Relaxed structures: Li4CaB2O6

Biaxial strain was applied to Li4CaB2O6 in the (100) plane. Positive strain is tensile. The atoms and the rest of the lattice relaxed, so that the only stress is the imposed one.

Li4CaB2O6 (Pnnm), relaxed in PBE (VASP):
{"group": "Pnnm", "cell": {"a": 8.13, "b": 9.318, "c": 3.505}, "sites": [["B", "4g", 0.2283, 0.2911, 0], ["Ca", "2a", 0, 0, 0], ["Li", "4g", 0.0129, 0.6983, 0.5], ["Li", "4g", 0.1687, 0.5489, 0], ["O", "4g", 0.0725, 0.3514, 0], ["O", "4g", 0.1341, 0.8813, 0.5], ["O", "4g", 0.2472, 0.6428, 0.5]]}

Li4CaB2O6 (Pnnm), -1.5% biaxial strain in the (100) plane, relaxed in PBE (VASP):
{"group": "Pnnm", "cell": {"a": 8.258, "b": 9.179, "c": 3.453}, "sites": [["B", "4g", 0.2307, 0.2881, 0], ["Ca", "2a", 0, 0, 0], ["Li", "4g", 0.0131, 0.6947, 0.5], ["Li", "4g", 0.1755, 0.5442, 0], ["O", "4g", 0.0771, 0.3486, 0], ["O", "4g", 0.134, 0.8798, 0.5], ["O", "4g", 0.2444, 0.638, 0.5]]}

Li4CaB2O6 (Pnnm), +1.5% biaxial strain in the (100) plane, relaxed in PBE (VASP):
{"group": "Pnnm", "cell": {"a": 8.039, "b": 9.458, "c": 3.558}, "sites": [["B", "4g", 0.2273, 0.293, 0], ["Ca", "2a", 0, 0, 0], ["Li", "4g", 0.0121, 0.7003, 0.5], ["Li", "4g", 0.1652, 0.5518, 0], ["O", "4g", 0.0701, 0.3532, 0], ["O", "4g", 0.1332, 0.8817, 0.5], ["O", "4g", 0.2489, 0.6465, 0.5]]}

Li4CaB2O6 (Pnnm), +3% biaxial strain in the (100) plane, relaxed in PBE (VASP):
{"group": "Pnnm", "cell": {"a": 7.963, "b": 9.598, "c": 3.61}, "sites": [["B", "4g", 0.2268, 0.2945, 0], ["Ca", "2a", 0, 0, 0], ["Li", "4g", 0.0112, 0.7017, 0.5], ["Li", "4g", 0.1628, 0.5538, 0], ["O", "4g", 0.0685, 0.3547, 0], ["O", "4g", 0.1319, 0.8818, 0.5], ["O", "4g", 0.2496, 0.1497, 0]]}

Li4CaB2O6 (Pnnm), +3% biaxial strain in the (100) plane, other dimensions held, relaxed in PBE (VASP):
{"group": "Pnnm", "cell": {"a": 8.13, "b": 9.598, "c": 3.61}, "sites": [["B", "4g", 0.2283, 0.2943, 0], ["Ca", "2a", 0, 0, 0], ["Li", "4g", 0.0116, 0.7013, 0.5], ["Li", "4g", 0.1638, 0.5529, 0], ["O", "4g", 0.0725, 0.354, 0], ["O", "4g", 0.1328, 0.8818, 0.5], ["O", "4g", 0.2487, 0.6494, 0.5]]}
